Relaxed structures: NiAu2

The outermost plane of Au on both faces of a (001) film of NiAu2 was replaced by Cu, Pd or Ag. The film has 12 atoms in its cell. They relaxed, at the in-plane lattice that an earlier step gave it.

A (001) film of NiAu2, about 13 Å thick, spin-polarized, relaxed in PBEsol:
12
Lattice="2.8281 0 0 -1.414 4.6801 0 0 0 25.1655" pbc="T T F"
Au 0 0.204 6.609
Au 1.414 2.34 7.757
Ni 0 4.368 8.714
Ni 0 1.376 9.756
Au 1.414 3.448 10.677
Au 1.414 0.908 11.944
Au 0 3.044 13.222
Au 0 0.504 14.489
Ni 1.414 2.576 15.41
Ni 0 4.264 16.451
Au 0 1.613 17.408
Au 1.414 3.748 18.557

A (001) film of NiAu2, about 13 Å thick, with Cu for the outermost Au, spin-polarized, relaxed in PBEsol:
12
Lattice="2.8281 0 0 -1.414 4.6801 0 0 0 24.9482" pbc="T T F"
Cu 0 0.381 6.919
Au 1.414 2.458 7.579
Ni 0 4.376 8.688
Ni 0 1.441 9.575
Au 1.414 3.448 10.625
Au 1.414 0.917 11.789
Au 0 3.035 13.16
Au 0 0.504 14.323
Ni 1.414 2.511 15.373
Ni 0 4.256 16.26
Au 0 1.495 17.369
Cu 1.414 3.571 18.029

A (001) film of NiAu2, about 13 Å thick, with Pd for the outermost Au, spin-polarized, relaxed in PBEsol:
12
Lattice="2.8281 0 0 -1.414 4.6801 0 0 0 24.9482" pbc="T T F"
Pd 0 0.27 6.679
Au 1.414 2.386 7.612
Ni 0 4.347 8.646
Ni 0 1.377 9.597
Au 1.414 3.438 10.594
Au 1.414 0.911 11.81
Au 0 3.042 13.138
Au 0 0.515 14.354
Ni 1.414 2.575 15.351
Ni 0 4.285 16.303
Au 0 1.566 17.337
Pd 1.414 3.682 18.269

A (001) film of NiAu2, about 13 Å thick, with Ag for the outermost Au, spin-polarized, relaxed in PBEsol:
12
Lattice="2.8281 0 0 -1.414 4.6801 0 0 0 24.9482" pbc="T T F"
Ag 0 0.218 6.492
Au 1.414 2.344 7.661
Ni 0 4.375 8.607
Ni 0 1.376 9.641
Au 1.414 3.447 10.572
Au 1.414 0.909 11.831
Au 0 3.044 13.117
Au 0 0.506 14.376
Ni 1.414 2.576 15.307
Ni 0 4.258 16.341
Au 0 1.608 17.288
Ag 1.414 3.735 18.457
